Relaxed structures: HfZrO4

The amount of F in HfZrO4 was varied, by putting it in place of one O atom (site 3 of 4) in cells of 24 and 12 atoms. In each cell the atoms and the lattice relaxed.

F substituting for O (site 3 of 4) in HfZrO4 (P21/m), 6.25% F, spin-polarized, relaxed in PBEsol (GPAW):
24
Lattice="-5.1262 3.5942 0.0303 5.1262 3.5942 -0.0303 0.0419 -3.5942 -7.152" pbc="T T T"
O -2.36 -1.03 -6.264
O 2.766 -0.767 -6.294
Zr -3.796 0.899 -6.318
O 0.223 -0.929 -6.21
O 0.223 2.726 -6.21
Zr 1.232 0.899 -6.127
O -2.734 0.899 -4.551
Hf -1.288 -0.902 -4.45
O -0.191 0.899 -4.455
Hf -1.288 2.699 -4.45
O 2.383 0.899 -4.387
O -0.2 4.493 -4.416
Hf 1.284 4.493 -2.821
O 0.24 -0.887 -2.729
Hf 1.239 0.899 -2.669
O 0.24 2.684 -2.729
O 2.802 2.814 -2.67
O -2.324 2.578 -2.639
O -0.054 4.493 -1.019
O -0.223 0.899 -0.905
Zr 3.916 2.604 -0.861
O -2.714 4.493 -0.92
F 2.335 4.493 -0.902
Zr -1.21 2.787 -0.83

F substituting for O (site 3 of 4) in HfZrO4 (P21/m), 12.5% F, spin-polarized, relaxed in PBEsol (GPAW):
12
Lattice="0 -3.6261 0 -5.1081 0 0.0809 0.1132 0 -7.139" pbc="T T T"
O -2.328 -0.907 -6.269
Zr -3.827 -2.72 -6.175
O -4.904 -0.907 -5.984
O -2.653 -2.72 -4.422
O -0.143 -2.72 -4.42
Hf -1.272 -0.907 -4.428
Hf -3.83 -2.72 -2.74
O -4.855 -0.907 -2.664
O -2.33 -0.907 -2.577
O -0.091 -2.72 -0.996
F -2.656 -2.72 -0.862
Zr -1.08 -0.907 -0.811
